SrCaAg (C2/m)

The starting structure is a calculated one from the Alexandria database (agm001035996).

How was it computed?
Our DFT code relaxed the cell in r2SCAN, with our DFT code's soft PAW datasets, plane waves to 500 eV, Gaussian smearing of 0.1 eV. That geometry also served for the hybrid HSE06 (our DFT code). A copy was also relaxed with PBEsol (our DFT code) and the machine-learned potential PET-OMat-S.

Computing times, on virtual CPUs of a shared AMD EPYC server
Method | k-points | One run
r2SCAN (our DFT code) | 10×10×6 | 2.5 min on 1 CPU
r2SCAN (VASP) | 10×10×6 | not given
PBEsol (our DFT code) | 10×10×6 | 90 s on 1 CPU
MS-PBEl (VASP) | 10×10×6 | not given
r2SCAN+SOC (our DFT code) | 10×10×6 | 1.8 min on 6 CPUs
HSE06 (our DFT code) | 10×10×6 | 51 s on 16 CPUs
PET-OMat-S | n/a | under 1 s on 1 CPU
One run is the wall time to compute the 6-atom cell from scratch, at fixed geometry with those k-points, plus any analysis of its bands, orbitals and charges, which differs between methods.

HSE06 tends to make a metal's bands too wide and its moments too large, so a GGA is often nearer to measurement. The density of states is a broadened average over interpolated bands, and can be 20% or more from the value at the Fermi level itself.

Where are the atoms?
data_SrCaAg
_symmetry_space_group_name_H-M 'C2/m'
_symmetry_Int_Tables_number 12
_cell_length_a 13.24
_cell_length_b 4.386
_cell_length_c 8.995
_cell_angle_alpha 90
_cell_angle_beta 125.41
_cell_angle_gamma 90
loop_
_atom_site_label
_atom_site_fract_x
_atom_site_fract_y
_atom_site_fract_z
Ca1 0.6791 0 0.082
Sr1 0.0786 0 0.3602
Ag1 0.3748 0 0.3252

What does the calculation predict?
Property | r2SCAN | HSE06 | PBEsol | PET-OMat-S
Formation energy (eV/atom) | −0.207 | n/a | −0.209 | −0.236
Volume per atom (Å³) | 35.48 | n/a | 33.57 | 35.56
Bulk modulus (GPa) | n/a | n/a | 24 | 22
Density of states at E_F (states/eV per atom) | 0.72 | 0.62 | 0.71 | n/a
Shear modulus (GPa) | n/a | n/a | 11 | 10
Debye temperature from elasticity (K) | n/a | n/a | 174 | 171
Highest phonon at Γ (cm⁻¹) | n/a | n/a | 171 | 159

It has no band gap in r2SCAN. It has none in HSE06 either.

What is known of its stability?
At 0 K, PBEsol finds no imaginary vibration at the zone centre.